Computed properties of WCrO6 (P4mm)

WCrO6 was built from WMoO6 (P4mm; itself made from WO3 by substitution) by replacing Mo by Cr.

Structure relaxed by PBE in our DFT code. Also run on that structure: the hybrid HSE06 (our DFT code). Relaxed separately: LDA+U (VASP; U = 3.5 eV on Cr d, U = 4.38 eV on Mo d) and local-orbital PBE+U (SIESTA; U = 4 eV on Cr 3d).

Computing times, on virtual CPUs of a shared Intel Xeon (Granite Rapids) server
Method | k-points | One run
PBE (our DFT code) | 5×5×6 | 31 s on 1 CPU
LDA+U (VASP) | 5×5×6 | not given
PBE+U (SIESTA) | 5×5×6 | not given
revTPSS (VASP) | 5×5×6 | not given
HSE06 (our DFT code) | 3×3×3 | 41 s on 1 CPU
One run is the wall time to compute the 8-atom cell from scratch, at fixed geometry with those k-points, plus any analysis of its bands, orbitals and charges, which differs between methods.

A machine-learned potential finds that this structure, once disturbed, distorts and gains at least 27 meV per atom. Relaxed with PBE (Quantum ESPRESSO) in place of PBE (our DFT code), this cell has proportions that differ by 3%, so its geometry is uncertain. The properties listed below are for a state with no moment on Cr. Spin-orbit coupling is left out of the properties listed below, though the crystal holds W.

The crystal is tetragonal (P4mm). Its primitive cell in extended XYZ format, in Å:
8
Lattice="5.1085 0 0 0 5.1085 0 0 0 4.3418" pbc="T T T"
O 2.554 2.554 2.353
O 0 0 2.095
O 1.317 3.792 4.331
O 1.317 1.317 4.331
O 3.792 1.317 4.331
O 3.792 3.792 4.331
Cr 2.554 2.554 3.917
W 0 0 0.362

Cr has 5 O at 1.56 to 1.80 Å; W has 5 O at 1.73 to 1.90 Å.

Property | Method and value
Band gap (eV) | HSE06 gives 0.07, LDA+U gives 0.00, PBE+U gives 0.00
Formation energy (eV/atom) | PBE gives −1.790
Volume per atom (Å³) | PBE gives 14.16, LDA+U gives 12.73, PBE+U gives 14.08
Highest TO phonon at Γ (cm⁻¹) | PBE gives 1020

At 0 K, PBE finds it unstable, with imaginary vibration at the zone centre (down to 664i cm⁻¹).